Relaxed structures: CdInAlO4

In CdInAlO4, every Cd atom was replaced by Mg or Zn. Each began in the structure of CdInAlO4, and the atoms and the lattice relaxed within its symmetry.

MgInAlO4 (Imma), relaxed in PBE (VASP):
{"group": "Imma", "cell": {"a": 5.989, "b": 6.189, "c": 8.681}, "sites": [["Al", "4d", 0.25, 0.25, 0.75], ["In", "4a", 0, 0, 0], ["Mg", "4e", 0, 0.25, 0.3796], ["O", "8h", 0, 0.033, 0.7489], ["O", "8i", 0.2479, 0.25, 0.9725]]}

ZnInAlO4 (Imma), relaxed in PBE (VASP):
{"group": "Imma", "cell": {"a": 5.987, "b": 6.199, "c": 8.68}, "sites": [["Al", "4d", 0.25, 0.25, 0.75], ["In", "4a", 0, 0, 0], ["O", "8h", 0, 0.0357, 0.7494], ["O", "8i", 0.2467, 0.25, 0.9724], ["Zn", "4e", 0, 0.25, 0.3773]]}

MgInAlO4 (Imma), held on the lattice of CdInAlO4, relaxed in PBE (VASP):
{"group": "Imma", "cell": {"a": 6.095, "b": 6.434, "c": 8.976}, "sites": [["Al", "4d", 0.25, 0.25, 0.75], ["In", "4a", 0, 0, 0], ["Mg", "4e", 0, 0.25, 0.3829], ["O", "8h", 0, 0.0374, 0.7511], ["O", "8i", 0.2443, 0.25, 0.9722]]}
